Computed properties of Ca6Mg3AgAu2 (Cmmm)

This crystal was modelled from Ca2MgAu (P4/mmm) by replacing 33.3% of the Au by Ag in an ordered pattern.

Our DFT code relaxed the cell in PBEsol, with our DFT code's soft PAW datasets, plane waves to 420 eV, Gaussian smearing of 0.1 eV. A copy was also relaxed with the hybrid HSE06 (our DFT code), the machine-learned potential PET-OMAD-S and MS0 (VASP).

Computing times, on virtual CPUs of a shared AMD EPYC server
Method | k-points | One run
PBEsol (our DFT code) | 9×9×6 | 2 min on 2 CPUs
MS0 (VASP) | 9×9×6 | not given
r2SCAN (our DFT code) | 9×9×6 | 2.7 min on 2 CPUs
HSE06 (our DFT code) | 9×9×6 | 3.4 min on 16 CPUs
PET-OMAD-S | n/a | under 1 s on 1 CPU
One run is the wall time to compute the 12-atom cell from scratch, at fixed geometry with those k-points, plus any analysis of its bands, orbitals and charges, which differs between methods.

HSE06 tends to make a metal's bands too wide and its moments too large, so a GGA is often nearer to measurement. MS0 is the first meta-GGA “made simple”. The density of states is a broadened average over interpolated bands, and can be 20% or more from the value at the Fermi level itself.

The crystal is orthorhombic, Cmmm (No. 65), with a = 5.146 Å, b = 15.449 Å, c = 8.008 Å. Its sites are Mg 2b (0, 1/2, 0), 4i (0, 0.1667, 0); Ca 8n (0, 0.3308, 0.286), 4k (0, 0, 0.281); Ag 2c (0, 1/2, 1/2); Au 4j (0, 0.1620, 1/2).

Property | PBEsol | HSE06 | PET-OMAD-S | MS0
Formation energy (eV/atom) | −0.348 | −0.316 | −0.350 | −0.351
Volume per atom (Å³) | 26.52 | 28.10 | 26.37 | 27.70
Bulk modulus (GPa) | n/a | n/a | 35 | n/a
Density of states within 0.4 eV of E_F (states/eV per atom) | 0.73 | 0.63 | n/a | 0.70
Shear modulus (GPa) | n/a | n/a | 17 | n/a
Debye temperature from elasticity (K) | n/a | n/a | 224 | n/a

It has no band gap in PBEsol. It has none in HSE06 either.

At 0 K, PBEsol finds no imaginary vibration at the zone centre.